Tetragonal LiCr2InF8 from first principles

LiCr2InF8 was modelled from LiNi2InF8 (I422; itself made from CdCuF4 by substitution) by replacing Ni by Cr.

We optimised the atoms and lattice with plane-wave PBE in Quantum ESPRESSO, keeping the symmetry. For comparison we relaxed it with the machine-learned potential MACE-MPA-0.

Computing times, on virtual CPUs of a shared server
Method | k-points | One run
PBE (Quantum ESPRESSO) | 6×6×6 | 8.7 min on 8 CPUs
MACE-MPA-0 | n/a | under 1 s on 1 CPU
One run is the wall time to compute the 12-atom cell from scratch, at fixed geometry with those k-points, plus any analysis of its bands, orbitals and charges, which differs between methods.

A machine-learned potential finds that this structure, once disturbed, distorts and gains at least 20 meV per atom. The spins were started parallel, and another order may lie lower.

Property | PBE | MACE-MPA-0
Band gap (eV) | 0.38 | n/a
Formation energy (eV/atom) | −2.463 | n/a
Spin moment per atom (μB) | 0.67 | n/a
Volume per atom (Å³) | 12.18 | 12.15

In PBE the valence edge is mainly Cr d.

At 0 K, MACE-MPA-0 finds it unstable, with imaginary vibration at the zone centre (down to 71i cm⁻¹).

data_LiCr2InF8
_symmetry_space_group_name_H-M 'I422'
_symmetry_Int_Tables_number 97
_cell_length_a 5.298
_cell_length_b 5.298
_cell_length_c 10.416
_cell_angle_alpha 90
_cell_angle_beta 90
_cell_angle_gamma 90
loop_
_atom_site_label
_atom_site_fract_x
_atom_site_fract_y
_atom_site_fract_z
Li1 0 0 0
F1 0.3179 0.1957 0.1169
Cr1 0 0.5 0.25
In1 0 0 0.5

Li has 8 F at 2.32 Å; Cr has 4 F at 1.98 Å; In has 8 F at 2.24 Å.